Relaxed structures: Mg2AgF5

In Mg2AgF5, one F atom in 30 (site 3 of 3) was replaced by O, Cl or Br. All runs used one cell of 48 atoms, in which the atoms and the lattice relaxed.

O substituting for F (site 3 of 3) in Mg2AgF5 (Cmcm), 1 in 30, spin-polarized, relaxed in HSE06:
48
Lattice="5.8078 5.1702 0.0102 -5.8078 5.1702 0.0102 0 0.0199 10.081" pbc="T T T"
F 1.936 3.396 0.288
F -1.955 3.301 0.386
F 0.019 8.471 0.396
Mg -0.022 3.712 0.597
Mg 3.894 3.712 0.597
Mg -3.872 3.705 0.651
F 0.011 5.616 1.109
F 3.861 5.616 1.109
F -3.872 5.644 1.168
Ag -0.004 0.786 2.533
F 0.022 3.226 2.519
Ag -1.931 5.956 2.543
Ag 1.936 5.96 2.526
F -1.958 8.396 2.529
F 1.936 8.395 2.569
F -3.872 5.634 3.941
F -0.003 5.616 3.926
F 3.874 5.616 3.926
Mg 0.007 3.7 4.44
Mg 3.865 3.7 4.44
Mg -3.872 3.717 4.486
F -1.929 3.319 4.695
F 1.936 3.349 4.735
F -0.007 8.489 4.705
F 0.003 1.835 5.402
F -1.939 7.005 5.412
F 1.936 6.96 5.398
Mg -3.872 6.615 5.7
Mg -0.001 6.636 5.659
Mg 3.873 6.636 5.659
F -0.051 4.717 6.195
F 3.922 4.717 6.195
O -3.872 4.658 6.307
Ag -2.071 4.467 7.436
Ag 0.135 9.637 7.446
F -1.923 1.992 7.552
F 1.936 2.026 7.595
Ag 1.936 4.434 7.608
F -0.013 7.163 7.562
F -0.156 4.731 8.912
F 4.028 4.731 8.912
F -3.872 4.752 9.017
Mg -3.872 6.675 9.508
Mg -0.013 6.653 9.466
Mg 3.885 6.653 9.466
F 0.006 1.878 9.749
F 1.936 6.997 9.701
F -1.942 7.048 9.759

O substituting for F (site 3 of 3) in Mg2AgF5 (Cmcm), 1 in 30, spin-polarized, relaxed in PBEsol:
48
Lattice="5.7878 5.1419 0.0066 -5.7878 5.1419 0.0066 0 0.0128 9.9861" pbc="T T T"
F 1.929 3.412 0.24
F -1.949 3.283 0.386
F 0.02 8.425 0.393
Mg -0.022 3.683 0.589
Mg 3.881 3.683 0.589
Mg -3.859 3.672 0.661
F 0.01 5.585 1.111
F 3.848 5.585 1.111
F -3.859 5.622 1.181
Ag -0.004 0.747 2.515
F 0.046 3.165 2.487
Ag -1.925 5.889 2.522
Ag 1.929 5.91 2.499
F -1.975 8.307 2.493
F 1.929 8.313 2.556
F -3.859 5.611 3.874
F -0.004 5.581 3.859
F 3.862 5.581 3.859
Mg 0.012 3.664 4.39
Mg 3.847 3.664 4.39
Mg -3.859 3.699 4.466
F -1.918 3.304 4.643
F 1.929 3.338 4.712
F -0.012 8.446 4.65
F 0.003 1.81 5.338
F 1.929 6.905 5.336
F -1.932 6.952 5.345
Mg -0.002 6.606 5.601
Mg 3.86 6.606 5.601
Mg -3.859 6.568 5.656
F -0.045 4.683 6.156
F 3.903 4.683 6.156
O -3.859 4.633 6.271
Ag -2.066 4.48 7.36
Ag 0.137 9.622 7.366
F -1.91 2.011 7.48
F 1.929 2.067 7.527
Ag 1.929 4.44 7.532
F -0.019 7.153 7.487
F -0.199 4.689 8.788
F 4.058 4.689 8.788
F -3.859 4.71 8.923
Mg -3.859 6.638 9.411
Mg -0.015 6.617 9.368
Mg 3.873 6.617 9.368
F 1.929 6.932 9.609
F 0.008 1.848 9.665
F -1.937 6.99 9.672

O substituting for F (site 3 of 3) in Mg2AgF5 (Cmcm), 1 in 30, spin-polarized, relaxed in r2SCAN:
48
Lattice="5.803 5.0891 0.0079 -5.803 5.0891 0.0079 0 0.0154 9.9866" pbc="T T T"
F 1.934 3.375 0.262
F -1.952 3.264 0.387
F 0.018 8.353 0.395
Mg -0.02 3.643 0.591
Mg 3.889 3.643 0.591
Mg -3.869 3.634 0.653
F 0.012 5.538 1.109
F 3.857 5.538 1.109
F -3.869 5.571 1.169
Ag -0.005 0.705 2.511
F 0.039 3.145 2.49
Ag -1.93 5.794 2.519
Ag 1.934 5.811 2.504
F -1.974 8.234 2.498
F 1.934 8.241 2.551
F -0.003 5.533 3.869
F 3.872 5.533 3.869
F -3.869 5.565 3.881
Mg 0.01 3.625 4.395
Mg 3.859 3.625 4.395
Mg -3.869 3.66 4.458
F -1.925 3.281 4.641
F -0.009 8.37 4.649
F 1.934 3.313 4.702
F 0.001 1.786 5.348
F 1.934 6.826 5.342
F -1.935 6.875 5.356
Mg 0 6.54 5.599
Mg 3.869 6.54 5.599
Mg -3.869 6.513 5.651
F -0.048 4.629 6.15
F 3.917 4.629 6.15
O -3.869 4.582 6.262
Ag -2.062 4.447 7.372
Ag 0.128 9.537 7.38
F -1.919 1.98 7.481
F 1.934 2.038 7.526
Ag 1.934 4.438 7.535
F -0.015 7.069 7.489
F -0.178 4.639 8.805
F 4.046 4.639 8.805
F -3.869 4.659 8.922
Mg -3.869 6.577 9.412
Mg -0.014 6.555 9.375
Mg 3.883 6.555 9.375
F 1.934 6.864 9.607
F 0.007 1.824 9.656
F -1.941 6.913 9.664

Cl substituting for F (site 3 of 3) in Mg2AgF5 (Cmcm), 1 in 30, relaxed in HSE06:
48
Lattice="5.8424 5.19 0.0294 -5.8424 5.19 0.0294 0 0.0571 10.2775" pbc="T T T"
F -1.938 3.374 0.363
F 1.947 3.362 0.408
F -0.01 8.564 0.393
Mg -3.895 3.772 0.64
Mg 0.004 3.744 0.666
Mg 3.891 3.744 0.666
F 0.008 5.674 1.165
F 3.887 5.674 1.165
F -3.895 5.707 1.293
F 1.947 8.37 2.521
Ag 0.016 0.831 2.582
F 0.014 3.269 2.578
Ag 1.947 5.903 2.61
Ag -1.963 6.021 2.612
F -1.962 8.459 2.607
F -0.064 5.663 3.994
F 3.959 5.663 3.994
F -3.895 5.603 4.12
Mg -3.895 3.622 4.357
Mg -0.02 3.748 4.504
Mg 3.915 3.748 4.504
F -1.955 3.297 4.677
F 1.947 3.386 4.74
F 0.007 8.487 4.706
F 1.947 6.947 5.411
F 0.006 1.911 5.496
F -1.953 7.101 5.526
Mg -0.009 6.674 5.77
Mg 3.904 6.674 5.77
Mg -3.895 6.8 5.802
F 0.016 4.744 6.255
F 3.879 4.744 6.255
Cl -3.895 4.468 6.639
F -1.92 1.916 7.697
F 1.947 2.103 7.724
Ag 1.947 4.53 7.68
F -0.028 7.106 7.727
Ag -1.784 4.425 7.885
Ag -0.163 9.615 7.914
F 0.058 4.802 9.189
F 3.837 4.802 9.189
F -3.895 4.914 9.329
Mg 0.011 6.745 9.695
Mg 3.884 6.745 9.695
Mg -3.895 6.795 9.716
F -0.008 1.95 9.944
F 1.947 7.154 9.929
F -1.94 7.14 9.974

Cl substituting for F (site 3 of 3) in Mg2AgF5 (Cmcm), 1 in 30, relaxed in PBEsol:
48
Lattice="5.8237 5.1672 0.0283 -5.8237 5.1672 0.0283 0 0.0551 10.195" pbc="T T T"
F -1.934 3.365 0.357
F 1.941 3.368 0.392
F -0.008 8.533 0.386
Mg -3.882 3.749 0.64
Mg 0 3.723 0.662
Mg 3.882 3.723 0.662
F 0.016 5.652 1.167
F 3.867 5.652 1.167
F -3.882 5.693 1.308
F 1.941 8.285 2.497
Ag 0.013 0.804 2.561
F 0.018 3.222 2.558
Ag 1.941 5.848 2.591
Ag -1.954 5.971 2.589
F -1.96 8.389 2.586
F -0.062 5.645 3.938
F 3.945 5.645 3.938
F -3.882 5.584 4.07
Mg -3.882 3.603 4.317
Mg -0.017 3.726 4.465
Mg 3.9 3.726 4.465
F -1.948 3.291 4.646
F 1.941 3.377 4.703
F 0.007 8.458 4.674
F 0.005 1.893 5.447
F 1.941 6.907 5.353
F -1.947 7.06 5.475
Mg -0.009 6.649 5.727
Mg 3.891 6.649 5.727
Mg -3.882 6.768 5.759
F 0.027 4.718 6.225
F 3.855 4.718 6.225
Cl -3.882 4.437 6.615
F -1.91 1.939 7.633
Ag 1.941 4.522 7.621
F 1.941 2.122 7.662
F -0.031 7.106 7.662
Ag -1.794 4.421 7.817
Ag -0.147 9.588 7.845
F 0.039 4.775 9.086
F 3.843 4.775 9.086
F -3.882 4.895 9.252
Mg 0.008 6.723 9.61
Mg 3.875 6.723 9.61
Mg -3.882 6.776 9.634
F 1.941 7.115 9.846
F -0.006 1.935 9.876
F -1.935 7.102 9.904

Cl substituting for F (site 3 of 3) in Mg2AgF5 (Cmcm), 1 in 30, relaxed in r2SCAN:
48
Lattice="5.8361 5.1152 0.0332 -5.8361 5.1152 0.0332 0 0.0642 10.1889" pbc="T T T"
F 1.945 3.338 0.419
F -1.935 3.354 0.364
F -0.011 8.469 0.397
Mg -3.891 3.717 0.638
Mg 0.006 3.688 0.668
Mg 3.885 3.688 0.668
F 0.01 5.611 1.175
F 3.88 5.611 1.175
F -3.891 5.643 1.286
F 1.945 8.214 2.498
Ag 0.014 0.767 2.557
F 0.021 3.202 2.561
Ag 1.945 5.753 2.603
Ag -1.96 5.882 2.59
F -1.966 8.317 2.594
F -0.061 5.59 3.949
F 3.951 5.59 3.949
F -3.891 5.536 4.063
Mg -3.891 3.56 4.314
Mg -0.019 3.683 4.471
Mg 3.91 3.683 4.471
F -1.953 3.259 4.626
F 1.945 3.36 4.705
F 0.007 8.374 4.659
F 0.007 1.862 5.447
F 1.945 6.811 5.354
F -1.953 6.977 5.481
Mg -0.012 6.583 5.722
Mg 3.902 6.583 5.722
Mg -3.891 6.703 5.759
F 0.006 4.662 6.224
F 3.885 4.662 6.224
Cl -3.891 4.383 6.593
F -1.918 1.911 7.628
Ag 1.945 4.538 7.605
F 1.945 2.111 7.658
F -0.027 7.027 7.661
Ag -1.788 4.414 7.847
Ag -0.157 9.529 7.88
F 0.072 4.742 9.107
F 3.819 4.742 9.107
F -3.891 4.851 9.235
Mg -3.891 6.726 9.634
Mg 0.011 6.675 9.618
Mg 3.879 6.675 9.618
F 1.945 7.058 9.846
F -0.008 1.919 9.86
F -1.937 7.034 9.893

Br substituting for F (site 3 of 3) in Mg2AgF5 (Cmcm), 1 in 30, relaxed in HSE06:
48
Lattice="5.8423 5.2028 0.0416 -5.8423 5.2028 0.0416 0 0.0808 10.345" pbc="T T T"
F -1.934 3.4 0.369
F 1.947 3.365 0.449
F -0.013 8.603 0.41
Mg -3.895 3.805 0.653
Mg 0.006 3.763 0.695
Mg 3.889 3.763 0.695
F 0.01 5.7 1.181
F 3.885 5.7 1.181
F -3.895 5.735 1.35
F 1.947 8.376 2.529
Ag 0.021 0.851 2.601
F 0.016 3.292 2.604
Ag 1.947 5.912 2.644
Ag -1.968 6.054 2.643
F -1.963 8.494 2.645
F -0.08 5.682 4.021
F 3.974 5.682 4.021
F -3.895 5.608 4.187
Mg -3.895 3.617 4.34
Mg -0.026 3.767 4.53
Mg 3.921 3.767 4.53
F -1.958 3.291 4.682
F 0.011 8.494 4.723
F 1.947 3.409 4.761
F 1.947 6.921 5.414
F 0.006 1.937 5.531
F -1.954 7.139 5.573
Mg -0.013 6.688 5.81
Mg 3.908 6.688 5.81
Mg -3.895 6.854 5.857
F 0.023 4.755 6.286
F 3.872 4.755 6.286
Br -3.895 4.391 6.778
F -1.899 1.894 7.744
Ag 1.947 4.584 7.713
F 1.947 2.164 7.773
F -0.048 7.097 7.786
Ag -1.694 4.445 7.997
Ag -0.254 9.648 8.039
F 0.109 4.843 9.289
F 3.786 4.843 9.289
F -3.895 5.003 9.449
Mg 0.016 6.796 9.776
Mg 3.879 6.796 9.776
Mg -3.895 6.872 9.792
F -0.01 1.999 10.014
F 1.947 7.225 10.002
F -1.937 7.201 10.055

Br substituting for F (site 3 of 3) in Mg2AgF5 (Cmcm), 1 in 30, relaxed in PBEsol:
48
Lattice="5.8259 5.1788 0.0439 -5.8259 5.1788 0.0439 0 0.0856 10.2591" pbc="T T T"
F -1.93 3.393 0.365
F 1.942 3.373 0.441
F -0.012 8.572 0.409
Mg 0.003 3.745 0.694
Mg 3.881 3.745 0.694
Mg -3.884 3.782 0.65
F 0.019 5.68 1.191
F 3.865 5.68 1.191
F -3.884 5.718 1.372
F 1.942 8.29 2.504
Ag 0.019 0.823 2.581
F 0.016 3.244 2.585
Ag 1.942 5.853 2.632
Ag -1.961 6.002 2.625
F -1.958 8.423 2.629
F -0.083 5.663 3.971
F 3.967 5.663 3.971
F -3.884 5.59 4.142
Mg -3.884 3.598 4.298
Mg -0.023 3.744 4.492
Mg 3.906 3.744 4.492
F -1.953 3.291 4.652
F 1.942 3.403 4.724
F 0.011 8.47 4.696
F 1.942 6.885 5.357
F 0.007 1.918 5.48
F -1.949 7.097 5.524
Mg -0.013 6.67 5.769
Mg 3.896 6.67 5.769
Mg -3.884 6.822 5.815
F 0.031 4.735 6.253
F 3.853 4.735 6.253
Br -3.884 4.36 6.749
Ag 1.942 4.577 7.645
F -1.887 1.915 7.679
F 1.942 2.18 7.709
F -0.055 7.093 7.722
Ag -1.707 4.439 7.934
Ag -0.235 9.618 7.977
F 0.096 4.825 9.183
F 3.788 4.825 9.183
F -3.884 4.996 9.372
Mg 0.013 6.782 9.693
Mg 3.871 6.782 9.693
Mg -3.884 6.864 9.713
F -0.01 1.994 9.945
F 1.942 7.197 9.917
F -1.932 7.173 9.989

Br substituting for F (site 3 of 3) in Mg2AgF5 (Cmcm), 1 in 30, relaxed in r2SCAN:
48
Lattice="5.8345 5.129 0.048 -5.8345 5.129 0.048 0 0.0929 10.2698" pbc="T T T"
F -1.929 3.379 0.373
F -0.016 8.508 0.421
F 1.945 3.344 0.466
Mg 0.009 3.713 0.701
Mg 3.881 3.713 0.701
Mg -3.89 3.752 0.652
F 0.013 5.643 1.2
F 3.876 5.643 1.2
F -3.89 5.673 1.348
F 1.945 8.227 2.511
Ag 0.018 0.792 2.579
F 0.018 3.228 2.592
Ag 1.945 5.764 2.648
Ag -1.963 5.921 2.627
F -1.963 8.357 2.64
F -0.08 5.611 3.991
F 3.97 5.611 3.991
F -3.89 5.547 4.13
Mg -3.89 3.559 4.302
Mg -0.025 3.703 4.502
Mg 3.915 3.703 4.502
F -1.956 3.253 4.636
F 1.945 3.383 4.735
F 0.011 8.382 4.684
F 1.945 6.793 5.369
F 0.009 1.89 5.486
F -1.954 7.018 5.534
Mg -0.017 6.602 5.774
Mg 3.906 6.602 5.774
Mg -3.89 6.756 5.825
F 0.009 4.676 6.258
F 3.881 4.676 6.258
Br -3.89 4.305 6.741
Ag 1.945 4.596 7.644
F -1.891 1.886 7.686
F 1.945 2.168 7.718
F -0.053 7.015 7.734
Ag -1.7 4.431 7.975
Ag -0.245 9.56 8.023
F 0.127 4.789 9.221
F 3.762 4.789 9.221
F -3.89 4.949 9.373
Mg 0.015 6.732 9.715
Mg 3.874 6.732 9.715
Mg -3.89 6.812 9.729
F -0.011 1.98 9.948
F 1.945 7.142 9.931
F -1.933 7.109 9.996
